Orthorhombic Ag6InSn from first principles

This crystal was built from Cu6InSn (Pmm2; itself made from Ag3In by substitution) by replacing Cu by Ag.

Our DFT code relaxed the cell in PBE, with our DFT code's soft PAW datasets, plane waves to 420 eV, Gaussian smearing of 0.1 eV. A copy was also relaxed with the machine-learned potential PET-OMat-S and r2SCAN (our DFT code).

Computing times, on virtual CPUs of a shared Intel Xeon (Granite Rapids) server
Method | k-points | One run
PBE (our DFT code) | 13×5×8 | 2.8 min on 2 CPUs
r2SCAN (our DFT code) | 13×5×8 | 96 s on 2 CPUs
PET-OMat-S | n/a | under 1 s on 1 CPU
One run is the wall time to compute the 8-atom cell from scratch, at fixed geometry with those k-points, plus any analysis of its bands, orbitals and charges, which differs between methods.

The density of states is a broadened average over interpolated bands, and can be 20% or more from the value at the Fermi level itself.

The crystal is orthorhombic (Pmm2). Its primitive cell in extended XYZ format, in Å:
8
Lattice="3.0903 0 0 0 9.5396 0 0 0 5.3793" pbc="T T T"
Ag 0 4.77 5.363
Ag 1.545 7.053 0.906
Ag 1.545 2.486 0.906
Ag 1.545 4.77 2.69
Ag 0 7.07 3.575
Ag 0 2.47 3.575
In 1.545 0 2.7
Sn 0 0 0.009

Method | Formation energy (eV/atom) | Volume per atom (Å³) | Bulk modulus (GPa) | Density of states at E_F (states/eV per atom)
PBE | 0.055 | 19.82 | n/a | 0.34
PET-OMat-S | 0.036 | 19.76 | 70 | n/a
r2SCAN | 0.080 | 19.19 | n/a | 0.31

It has no band gap in PBE. With 17×6×10 k-points in place of 13×5×8, PBE gives a density of states at E_F of 0.31 states/eV per atom. Local-orbital vdW-DF2 in the program SIESTA has no result, as its relaxation didn't settle in 14 steps.

At 0 K, PET-OMat-S finds no imaginary vibration in a supercell of 64 atoms. In PBE it is unstable against its elements.